Relaxed structures: PdAu

One point defect at a time was put into strained PdAu: Pd vacancy; Au vacancy; C interstitial. The perfect cell has 32 atoms. Its lattice was held, and the atoms relaxed.

PdAu (R-3m), under +0.75% of biaxial strain in the (0001) plane ({111} on the underlying cubic axes), relaxed in PBEsol (VASP):
{"group": "R-3m", "cell": {"a": 2.839, "c": 13.618}, "sites": [["Au", "3a", 0, 0, 0], ["Pd", "3b", 0, 0, 0.5]]}

A neutral Pd vacancy in PdAu (R-3m), under +0.75% of biaxial strain in the (0001) plane ({111} on the underlying cubic axes), 32-atom cell, relaxed in PBEsol (VASP):
{"group": "R-3m", "cell": {"a": 11.355, "c": 13.618}, "sites": [["Au", "3a", 0, 0, 0], ["Au", "9e", 0, 0.5, 0], ["Au", "18f", 0, 0.2504, 0], ["Au", "18h", 0.0821, 0.1642, 0.6635], ["Pd", "9d", 0, 0.5, 0.5], ["Pd", "18g", 0, 0.2497, 0.5], ["Pd", "18h", 0.0833, 0.1665, 0.1675]]}

A neutral Au vacancy in PdAu (R-3m), under +0.75% of biaxial strain in the (0001) plane ({111} on the underlying cubic axes), 32-atom cell, relaxed in PBEsol (VASP):
{"group": "R-3m", "cell": {"a": 11.355, "c": 13.618}, "sites": [["Au", "9e", 0, 0.5, 0], ["Au", "18f", 0, 0.2439, 0], ["Au", "18h", 0.084, 0.1681, 0.6664], ["Pd", "3b", 0, 0, 0.5], ["Pd", "9d", 0, 0.5, 0.5], ["Pd", "18g", 0, 0.2518, 0.5], ["Pd", "18h", 0.0817, 0.1635, 0.1656]]}

A neutral C interstitial in PdAu (R-3m), under +0.75% of biaxial strain in the (0001) plane ({111} on the underlying cubic axes), 32-atom cell, relaxed in PBEsol (VASP):
{"group": "R3m", "cell": {"a": 11.355, "c": 13.618}, "sites": [["Au", "3a", 0, 0, 0.5021], ["Au", "9b", 0.0028, 0.5014, 0.4987], ["Au", "9b", 0.0861, 0.1722, 0.1625], ["Au", "9b", 0.166, 0.083, 0.8331], ["Au", "18c", 0.0016, 0.2508, 0.5003], ["C", "3a", 0, 0, 0.2682], ["Pd", "3a", 0, 0, 0.9984], ["Pd", "9b", 0.0832, 0.1664, 0.6666], ["Pd", "9b", 0.1688, 0.3376, 0.3334], ["Pd", "9b", 0.1741, 0.0871, 0.334], ["Pd", "18c", 0.0841, 0.4159, 0.6658]]}
